Relaxed structures: Nb5WC2N4

One point defect at a time was put into Nb5WC2N4: N vacancy (next to 6 Nb); Nb vacancy (site 3 of 3). The perfect cell has 24 atoms. Its lattice was held, and the atoms relaxed.

A neutral N vacancy (next to 6 Nb) in Nb5WC2N4 (Imm2), 24-atom cell, relaxed in r2SCAN:
23
Lattice="2.9636 0 -5.1292 -5.9272 0 0 -1.4818 8.5887 -2.5646" pbc="T T T"
C -2.964 7.199 -6.816
C 0.001 7.19 -6.827
Nb -1.49 2.836 -5.971
Nb 1.489 2.837 -5.973
Nb -4.428 5.751 -5.981
Nb -1.499 5.751 -5.981
W -1.477 8.582 -5.994
C -1.486 1.391 -4.256
C 1.486 1.393 -4.256
N -4.437 4.295 -4.282
N -1.49 4.294 -4.282
N -4.442 7.171 -4.293
N -1.486 7.173 -4.292
W -2.968 0 -3.424
Nb -2.963 2.838 -3.419
Nb 0 2.863 -3.411
Nb 0 5.725 -3.427
Nb -2.963 5.754 -3.45
N -2.965 1.419 -1.716
N 0.001 1.415 -1.716
N -5.927 4.298 -1.701
Nb -4.444 0.007 -0.857
Nb -1.484 0 -0.854

A neutral N vacancy (next to 6 Nb) in Nb5WC2N4 (Imm2), 24-atom cell, relaxed in PBEsol:
23
Lattice="2.9444 0 -5.0961 -5.8888 0 0 -1.4722 8.5413 -2.548" pbc="T T T"
C 0.001 7.147 -6.785
C -2.945 7.156 -6.771
W -1.468 8.535 -5.952
Nb -1.478 2.823 -5.934
Nb 1.478 2.824 -5.936
Nb -4.403 5.714 -5.943
Nb -1.486 5.714 -5.944
N -4.409 4.27 -4.253
N -1.479 4.269 -4.253
N -4.412 7.129 -4.265
N -1.476 7.132 -4.265
C -1.478 1.386 -4.23
C 1.478 1.388 -4.23
W -2.949 0 -3.398
Nb -2.944 2.829 -3.392
Nb 0 2.85 -3.388
Nb -2.944 5.72 -3.426
Nb 0 5.693 -3.406
N -2.945 1.416 -1.704
N 0.001 1.409 -1.703
N -5.889 4.275 -1.692
Nb -4.415 0.006 -0.854
Nb -1.474 0 -0.852

A neutral Nb vacancy (site 3 of 3) in Nb5WC2N4 (Imm2), 24-atom cell, relaxed in r2SCAN:
23
Lattice="2.9636 0 -5.1292 -5.9272 0 0 -1.4818 8.5887 -2.5646" pbc="T T T"
C -2.967 7.242 -6.809
C 0.006 7.189 -6.714
Nb -1.477 5.746 -5.982
Nb 1.475 5.719 -5.983
N -4.446 4.29 -4.285
N -1.491 4.345 -4.283
N -4.525 7.133 -4.338
N -1.398 7.141 -4.335
C -1.485 1.347 -4.245
C 1.488 1.399 -4.149
W -3.021 0 -3.367
W 0.065 0 -3.368
Nb 0.005 2.843 -3.418
Nb -2.97 2.869 -3.418
Nb -0.003 5.74 -3.435
Nb -2.963 5.878 -3.435
N 0.084 1.447 -1.771
N -3.043 1.456 -1.774
N -5.936 4.244 -1.718
N -2.964 4.299 -1.721
Nb -4.443 0 -0.92
Nb -1.481 2.71 -0.87
Nb -4.448 2.849 -0.871

A neutral Nb vacancy (site 3 of 3) in Nb5WC2N4 (Imm2), 24-atom cell, relaxed in PBEsol:
23
Lattice="2.9444 0 -5.0961 -5.8888 0 0 -1.4722 8.5413 -2.548" pbc="T T T"
C -2.948 7.19 -6.767
C 0.006 7.15 -6.671
Nb -1.468 5.711 -5.945
Nb 1.467 5.686 -5.946
N -4.415 4.265 -4.26
N -1.483 4.319 -4.255
N -4.494 7.086 -4.308
N -1.39 7.093 -4.305
C -1.476 1.352 -4.219
C 1.478 1.391 -4.123
Nb 0.004 2.83 -3.397
Nb -2.95 2.855 -3.398
Nb -0.002 5.706 -3.413
Nb -2.943 5.836 -3.414
W -2.987 0 -3.345
W 0.049 0 -3.346
N 0.082 1.448 -1.757
N -3.022 1.455 -1.76
N -5.899 4.223 -1.707
N -2.943 4.277 -1.712
Nb -4.414 0 -0.904
Nb -1.471 2.706 -0.866
Nb -4.419 2.835 -0.865
